Relaxed structures: LiAlVP3

In LiAlVP3, every V atom was replaced by Nb or Ta. Each began in the structure of LiAlVP3, and the atoms and the lattice relaxed within its symmetry.

LiAlNbP3 (Ama2), held on the lattice of LiAlVP3, relaxed in PBEsol:
{"group": "Ama2", "cell": {"a": 4.757, "b": 7.017, "c": 13.086}, "sites": [["Al", "4b", 0.25, 0.3038, 0.3527], ["Li", "4b", 0.25, 0.2629, 0.993], ["Nb", "4b", 0.25, 0.3361, 0.6551], ["P", "4b", 0.25, 0.1273, 0.5087], ["P", "4b", 0.25, 0.1485, 0.8167], ["P", "4b", 0.25, 0.1895, 0.1737]]}
